Crystal record: HfTaWMo (Pmmm)

HfTaWMo was modelled from TiTaWMo (Pmmm) by replacing Ti by Hf.

How was it computed?
r2SCAN: meta-GGA DFT (our DFT code), gave the structure
HSE06: hybrid DFT (our DFT code), relaxed for itself

Computing times, on virtual CPUs of a shared Intel Xeon server
Method | k-points | One run
r2SCAN (our DFT code) | 11×8×8 | 83 s on 1 CPU
rSCAN (VASP) | 11×8×8 | not given
HSE06 (our DFT code) | 9×7×7 | 56 s on 4 CPUs
HSEsol (our DFT code) | 9×7×7 | 51 s on 4 CPUs
One run is the wall time to compute the 4-atom cell from scratch, at fixed geometry with those k-points, plus any analysis of its bands, orbitals and charges, which differs between methods.

The plasma energy is the unscreened one, from the bands' slopes on the Fermi surface, which was sampled on a fine grid of its own, and not on the k-mesh. It is not the plasmon's energy, which is shifted by transitions between bands. Among metals that have been measured, Drude fits to optical data mostly come within 10% of such values for simple and noble metals. They are up to about 40% lower for transition metals and their compounds, and lower still for strongly correlated ones. The mean over directions is a root mean square. Spin-orbit coupling can matter with Hf, Ta and W: in tests on metals with 5d elements, it lowered the plasma energy by 5% typically and 17% at most. The resistivity is only the part that phonons cause in a perfect, ordered crystal, by the Boltzmann equation with harmonic phonons and no thermal expansion. In tests, half of 74 compounds measured 1.1 to 2 times r2SCAN's value, or 1.2 to 2.1 times PBEsol's, in part from their defects. A quarter measured more, carbides often several times as much, and a few about a third less than was computed. Spin-orbit coupling is left out, and can matter with Hf or Ta or W: in tests with Ta, W, Re, Ir and Pt, leaving it out put the resistivity 4 to 36% low. The mean over directions is the inverse of the mean conductivity, and is near a polycrystal's value. HSE06 tends to make a metal's bands too wide and its moments too large, so a GGA is often nearer to measurement.

What does the calculation predict?
Formation energy (eV/atom): r2SCAN gives 0.021, HSE06 gives 0.080
Volume per atom (Å³): r2SCAN gives 17.39, HSE06 gives 17.39
Resistivity from phonons at 300 K (mean over directions), in μΩ cm: r2SCAN gives 14.3
Drude plasma energy (mean over directions), in eV: r2SCAN gives 8.10

It has no band gap in r2SCAN. It has none in HSE06 or HSEsol either. VdW-DF2 in the program VASP disagrees on the volume per atom, giving 18.70 Å³.

What is known of its stability?
At 0 K, r2SCAN finds no imaginary vibration in a supercell of 144 atoms. In r2SCAN it is unstable against its elements.

Where are the atoms?
The crystal is orthorhombic (Pmmm). Its primitive cell in POSCAR format:
HfTaWMo
1.0
3.2582 0 0
0 4.5733 0
0 0 4.6694
Hf Mo Ta W
1 1 1 1
Direct
0 0 0
0.5 0.5 0
0 0.5 0.5
0.5 0 0.5